Computed properties of IrCo3GeSi3 (Pm)

This crystal was built from IrPt3GeSi3 (Pm; itself made from PtSi by substitution) by replacing Pt by Co.

Structure relaxed by PBEsol in the program VASP. Also run on that structure: r2SCAN (VASP). Relaxed separately: the machine-learned potential SevenNet-0.

Computing times, on virtual CPUs of a shared server
Method | k-points | One run
PBEsol (VASP) | 7×11×6 | 3.1 min on 8 CPUs
r2SCAN (VASP) | 7×11×6 | 7.8 min on 12 CPUs
SevenNet-0 | n/a | under 1 s on 1 CPU
One run is the wall time to compute the 8-atom cell from scratch, at fixed geometry with those k-points, plus any analysis of its bands, orbitals and charges, which differs between methods.

The cell's proportions changed by 23% as it relaxed. The density of states is a broadened average over interpolated bands, and can be 20% or more from the value at the Fermi level itself. The spins were started parallel, and another order may lie lower.

Monoclinic, Pm (No. 6), with a = 5.388 Å, b = 2.998 Å, c = 6.102 Å, β = 90.6°
Si 1a (0.696, 0, 0.070), 1a (0.184, 0, 0.427), 1b (0.827, 1/2, 0.554)
Ge 1b (0.297, 1/2, 0.955)
Ir 1a (0.508, 0, 0.690)
Co 1b (0.500, 1/2, 0.300), 1a (0.999, 0, 0.798), 1b (0.989, 1/2, 0.207)

At 0 K, SevenNet-0 finds no imaginary vibration in a supercell of 16 atoms.

Property | PBEsol | SevenNet-0 | r2SCAN
Formation energy (eV/atom) | −0.551 | −0.517 | n/a
Spin moment per atom (μB) | 0.05 | n/a | 0.16
Volume per atom (Å³) | 12.32 | 12.75 | n/a
Bulk modulus (GPa) | n/a | 190 | n/a
Density of states at E_F (states/eV per atom) | 0.46 | n/a | 0.30

It has no band gap in PBEsol, and the states at the Fermi level are mainly Co d.